Relaxed structures: AgBiS2

Films of AgBiS2 with (11-20) faces were cut to different thicknesses. Each has the bulk's composition, and bare surfaces. The in-plane lattice was held at the bulk's, and all atoms relaxed.

The (11-20) surface of AgBiS2 (R-3m), 4.0 Å film, relaxed in PBEsol (GPAW):
8
Lattice="6.5734 0.0017 0 -2.4211 6.4691 0 0 0 14.9944" pbc="T T F"
S 1.126 1.885 6.476
S 3.026 4.586 6.476
Bi 3.287 0.001 6.6
Ag 0 0 7.383
Ag -1.211 3.235 7.611
Bi 2.076 3.235 8.394
S 4.237 1.351 8.519
S -0.085 5.12 8.519

The (11-20) surface of AgBiS2 (R-3m), 6.0 Å film, relaxed in PBEsol (GPAW):
12
Lattice="6.5734 0.0017 0 -2.4211 6.4691 0 0 0 16.9888" pbc="T T F"
Bi 3.287 0.001 6.489
S 0.832 1.59 6.638
S 3.321 4.881 6.638
Ag -1.211 3.235 6.782
Ag 0 0 8.494
S 4.254 1.473 8.494
Bi 2.076 3.235 8.494
S -0.102 4.997 8.494
Ag -1.211 3.235 10.207
S 0.832 1.59 10.351
S 3.321 4.881 10.351
Bi 3.287 0.001 10.5

The (11-20) surface of AgBiS2 (R-3m), 8.0 Å film, relaxed in PBEsol (GPAW):
16
Lattice="6.5734 0.0017 0 -2.4211 6.4691 0 0 0 18.9833" pbc="T T F"
S 1.104 1.955 6.209
S 3.048 4.515 6.209
Bi 3.287 0.001 6.48
Ag 0 0 6.82
Ag -1.211 3.235 6.76
S 4.33 1.497 8.274
Bi 2.076 3.235 8.297
S -0.178 4.974 8.274
Bi 3.287 0.001 10.686
S 1.033 1.74 10.71
S 3.12 4.731 10.71
Ag 0 0 12.223
Ag -1.211 3.235 12.163
Bi 2.076 3.235 12.503
S 4.259 1.281 12.774
S -0.107 5.19 12.774
